CuAg3O2 (R-3m)

This crystal was modelled from Cu2O (Pn-3m) by replacing 75% of the Cu by Ag in an ordered pattern.

Method
We optimised the atoms and lattice with plane-wave PBE in our DFT code, keeping the symmetry. For comparison we relaxed it with the machine-learned potential MACE-MPA-0, r2SCAN (our DFT code) and PBEsol (VASP).

Computing times, on virtual CPUs of a shared Intel Xeon (Granite Rapids) server
Method | k-points | One run
PBE (our DFT code) | 6×6×6 | 23 s on 1 CPU
PBEsol (VASP) | 6×6×6 | not given
r2SCAN (our DFT code) | 6×6×6 | 35 s on 1 CPU
MACE-MPA-0 | n/a | under 1 s on 1 CPU
One run is the wall time to compute the 6-atom cell from scratch, at fixed geometry with those k-points, plus any analysis of its bands, orbitals and charges, which differs between methods.

Structure
The crystal is trigonal (R-3m). Its primitive cell in fractional coordinates:
a, b, c = 4.717, 4.717, 4.717 Å; α, β, γ = 84.25°, 95.75°, 84.25°
O 0.4989 0.5011 0.4989
O 0.0011 0.9989 0.0011
Ag 0.25 0.25 0.75
Ag 0.75 0.25 0.25
Ag 0.75 0.75 0.75
Cu 0.25 0.75 0.25

Properties
Property | PBE | MACE-MPA-0 | r2SCAN | PBEsol
Band gap (eV) | 0.07 | n/a | 0.33 | 0.05
Formation energy (eV/atom) | −0.186 | −0.270 | −0.259 | −0.178
Volume per atom (Å³) | 17.21 | 17.24 | 16.56 | 16.08
Bulk modulus (GPa) | 74 | 64 | n/a | n/a
Harmonic-mean electron mass (m_e) | n/a | n/a | 1.446 | n/a
Harmonic-mean hole mass (m_e) | n/a | n/a | 0.51 | n/a
Shear modulus (GPa) | 3 | 2 | n/a | n/a

The PBE gap is so narrow that the bands may be crossed or inverted.

Stability
At 0 K, PBE finds no imaginary vibration at the zone centre, though PBEsol finds almost no stiffness against one strain. Its PBE energy of mixing from Cu2O and Ag2O in the Pn-3m structure is −20 meV/atom.